Relaxed structures: LiPt2Sn

In LiPt2Sn, one Li atom in 8 was replaced by Ni, Zn or In. All runs used one cell of 32 atoms, in which the atoms and the lattice relaxed.

LiPt2Sn (P63/mmc), relaxed in PBE (VASP):
{"group": "P6_3/mmc", "cell": {"a": 4.511, "c": 8.202}, "sites": [["Li", "2d", "1/3", "2/3", 0.75], ["Pt", "4f", "1/3", "2/3", 0.0847], ["Sn", "2a", 0, 0, 0]]}

LiPt2Sn (P63/mmc), relaxed in SCAN (VASP):
{"group": "P6_3/mmc", "cell": {"a": 4.396, "c": 8.144}, "sites": [["Li", "2c", "1/3", "2/3", 0.25], ["Pt", "4f", "1/3", "2/3", 0.5884], ["Sn", "2a", 0, 0, 0]]}

Ni substituting for Li in LiPt2Sn (P63/mmc), 1 in 8, relaxed in PBE (VASP):
{"group": "P-6m2", "cell": {"a": 8.995, "c": 8.19}, "sites": [["Li", "1d", "1/3", "2/3", 0.5], ["Li", "3j", 0.0027, 0.5013, 0], ["Li", "3k", 0.3326, 0.1663, 0.5], ["Ni", "1a", 0, 0, 0], ["Pt", "2g", 0, 0, 0.3326], ["Pt", "2h", "1/3", "2/3", 0.165], ["Pt", "6n", 0.3286, 0.1643, 0.1628], ["Pt", "6n", 0.5011, 0.0022, 0.3344], ["Sn", "2i", "2/3", "1/3", 0.2444], ["Sn", "6n", 0.1674, 0.3348, 0.2523]]}

Ni substituting for Li in LiPt2Sn (P63/mmc), 1 in 8, relaxed in SCAN (VASP):
{"group": "P-6m2", "cell": {"a": 8.773, "c": 8.124}, "sites": [["Li", "1c", "1/3", "2/3", 0], ["Li", "3j", 0.3316, 0.1658, 0], ["Li", "3k", 0.0031, 0.5015, 0.5], ["Ni", "1b", 0, 0, 0.5], ["Pt", "2g", 0, 0, 0.1655], ["Pt", "2h", "1/3", "2/3", 0.3382], ["Pt", "6n", 0.328, 0.164, 0.3405], ["Pt", "6n", 0.5012, 0.0023, 0.162], ["Sn", "2i", "2/3", "1/3", 0.2556], ["Sn", "6n", 0.1677, 0.3353, 0.2469]]}

Zn substituting for Li in LiPt2Sn (P63/mmc), 1 in 8, relaxed in PBE (VASP):
{"group": "P-6m2", "cell": {"a": 9.013, "c": 8.231}, "sites": [["Li", "1d", "1/3", "2/3", 0.5], ["Li", "3j", 0.0026, 0.5013, 0], ["Li", "3k", 0.3361, 0.1681, 0.5], ["Pt", "2g", 0, 0, 0.3333], ["Pt", "2h", "1/3", "2/3", 0.1643], ["Pt", "6n", 0.3285, 0.1643, 0.1648], ["Pt", "6n", 0.5015, 0.003, 0.3348], ["Sn", "2i", "2/3", "1/3", 0.2421], ["Sn", "6n", 0.1684, 0.3368, 0.2582], ["Zn", "1a", 0, 0, 0]]}

Zn substituting for Li in LiPt2Sn (P63/mmc), 1 in 8, relaxed in SCAN (VASP):
{"group": "P-6m2", "cell": {"a": 8.779, "c": 8.178}, "sites": [["Li", "1e", "2/3", "1/3", 0], ["Li", "3j", 0.1657, 0.3314, 0], ["Li", "3k", 0.3349, 0.1674, 0.5], ["Pt", "2h", "1/3", "2/3", 0.1624], ["Pt", "2i", "2/3", "1/3", 0.3401], ["Pt", "6n", 0.1694, 0.3387, 0.339], ["Pt", "6n", 0.3305, 0.1653, 0.161], ["Sn", "2g", 0, 0, 0.2565], ["Sn", "6n", 0.5018, 0.0035, 0.243], ["Zn", "1d", "1/3", "2/3", 0.5]]}

In substituting for Li in LiPt2Sn (P63/mmc), 1 in 8, relaxed in PBE (VASP):
{"group": "P-6m2", "cell": {"a": 8.993, "c": 8.368}, "sites": [["In", "1a", 0, 0, 0], ["Li", "1d", "1/3", "2/3", 0.5], ["Li", "3j", 0.0034, 0.5017, 0], ["Li", "3k", 0.3385, 0.1693, 0.5], ["Pt", "2g", 0, 0, 0.3399], ["Pt", "2h", "1/3", "2/3", 0.1612], ["Pt", "6n", 0.3288, 0.1644, 0.1656], ["Pt", "6n", 0.5024, 0.0048, 0.337], ["Sn", "2i", "2/3", "1/3", 0.2381], ["Sn", "6n", 0.1694, 0.3387, 0.2658]]}

In substituting for Li in LiPt2Sn (P63/mmc), 1 in 8, relaxed in SCAN (VASP):
{"group": "P-6m2", "cell": {"a": 8.749, "c": 8.341}, "sites": [["In", "1b", 0, 0, 0.5], ["Li", "1c", "1/3", "2/3", 0], ["Li", "3j", 0.3372, 0.1686, 0], ["Li", "3k", 0.0001, 0.5, 0.5], ["Pt", "2g", 0, 0, 0.1553], ["Pt", "2h", "1/3", "2/3", 0.345], ["Pt", "6n", 0.3288, 0.1644, 0.3393], ["Pt", "6n", 0.5022, 0.0043, 0.1574], ["Sn", "2i", "2/3", "1/3", 0.2579], ["Sn", "6n", 0.1695, 0.339, 0.2371]]}
